Monoclinic Zn4Si3GeO12 from first principles

Zn4Si3GeO12 was built from ZnSiO3 (C2/c) by replacing 25% of the Si by Ge in an ordered pattern.

We optimised the atoms and lattice with plane-wave r2SCAN in VASP, keeping the symmetry. We then ran the hybrid HSE06 (VASP) on the result. For comparison we relaxed it with PBEsol (VASP).

Computing times, on virtual CPUs of a shared Intel Xeon server
Method | k-points | One run
r2SCAN (VASP) | 4×4×4 | not given
r2SCAN (GPAW) | 4×4×4 | 74 min on 8 CPUs
PBEsol (VASP) | 4×4×4 | not given
mBJ (VASP) | 4×4×4 | not given
PBEsol0 (VASP) | 2×2×2 | not given
HSE06 (VASP) | 2×2×2 | not given
One run is the wall time to compute the 20-atom cell from scratch, at fixed geometry with those k-points, plus any analysis of its bands, orbitals and charges, which differs between methods.

An atom moved by 0.8 Å as the cell relaxed, so its bonds may not be those that it was built with.

The crystal is monoclinic, Cm (No. 8), with a = 13.455 Å, b = 5.537 Å, c = 9.501 Å, β = 134.8°. Its sites are O 2a (0.2575, 0, 0.377), 2a (0.7261, 0, 0.611), 2a (0.7720, 0, 0.152), 2a (0.2363, 0, 0.862), 2a (0.6070, 0, 0.230), 2a (0.4045, 0, 0.796), 2a (0.0996, 0, 0.977), 2a (0.8968, 0, 0.019), 4b (0.0051, 0.241, 0.659), 4b (0.4998, 0.250, 0.333); Ge 2a (0.4164, 0, 0.625); Si 2a (0.5821, 0, 0.374), 2a (0.9183, 0, 0.211), 2a (0.0864, 0, 0.793); Zn 4b (0.1823, 0.252, 0.179), 4b (0.3113, 0.252, 0.815).

At 0 K, the machine-learned potential MACE-MPA-0 finds it unstable, with imaginary vibration at the zone centre (down to 66i cm⁻¹).

Band gap (eV): r2SCAN gives 3.94, HSE06 gives 5.30, PBEsol gives 3.28
Formation energy (eV/atom): r2SCAN gives −2.291, PBEsol gives −2.127
Volume per atom (Å³): r2SCAN gives 12.55, PBEsol gives 12.73
Harmonic-mean electron mass (m_e): r2SCAN gives 0.419, PBEsol gives 0.406

In r2SCAN the gap is indirect; the valence edge is mainly O p and Zn d; the conduction edge is mainly O s and Zn s. The machine-learned potential MACE-MPA-0 disagrees on the volume per atom, giving 14.45 Å³.